Monoclinic KZrNO5 from first principles

KZrNO5 was modelled from AgZrPO5 (C2/c) by replacing Ag by K, then replacing P by N.

How was it computed?
The geometry is from r2SCAN (500 eV cutoff) under symmetry constraints. Single-point runs followed with the hybrid HSE06. Values from PBEsol follow a separate relaxation.

Computing times, on virtual CPUs of a shared AMD EPYC server
Method | k-points | One run
r2SCAN | 5×5×4 | 57 s on 1 CPU
PBEsol | 5×5×4 | 30 s on 1 CPU
r2SCAN+D3(BJ)-ATM | 5×5×4 | 51 s on 2 CPUs
HSE06 | 3×3×2 | 44 s on 1 CPU
DD-RSH-CAM | 3×3×2 | 66 s on 1 CPU
One run is the wall time to compute the 16-atom cell from scratch, at fixed geometry with those k-points, plus any analysis of its bands, orbitals and charges, which differs between methods. One run of DD-RSH-CAM leaves out the run for its permittivity.

A machine-learned potential finds that this structure, once disturbed, distorts and gains at least 250 meV per atom.

Where are the atoms?
The crystal is monoclinic (C2/c). Its primitive cell in POSCAR format:
KZrNO5
1.0
3.4029 -4.4572 -0.0105
3.4029 4.4572 -0.0105
-3.3781 0 6.5606
O N Zr K
10 2 2 2
Direct
0.9251 0.0749 0.75
0.0749 0.9251 0.25
0.8613 0.3062 0.1464
0.1387 0.6938 0.8536
0.6938 0.1387 0.3536
0.3062 0.8613 0.6464
0.7649 0.5661 0.3906
0.2351 0.4339 0.6094
0.4339 0.2351 0.1094
0.5661 0.7649 0.8906
0.3096 0.6904 0.75
0.6904 0.3096 0.25
0 0 0.5
0 0 0
0.6568 0.3432 0.75
0.3432 0.6568 0.25

What is known of its stability?
At 0 K, r2SCAN finds it unstable, with imaginary vibration at the zone centre (down to 188i cm⁻¹).

What does the calculation predict?
Property | Method and value
Band gap (eV) | r2SCAN gives 3.26, HSE06 gives 4.50, PBEsol gives 2.84
Formation energy (eV/atom) | r2SCAN gives −1.553, PBEsol gives −1.523
Volume per atom (Å³) | r2SCAN gives 12.42, PBEsol gives 12.31
Harmonic-mean electron mass (m_e) | r2SCAN gives 0.980, PBEsol gives 0.973

In r2SCAN the gap is indirect; the valence edge is mainly O p; the conduction edge is mainly Zr d. The hybrid DD-RSH-CAM in a DFT program disagrees on the band gap, giving 6.25 eV.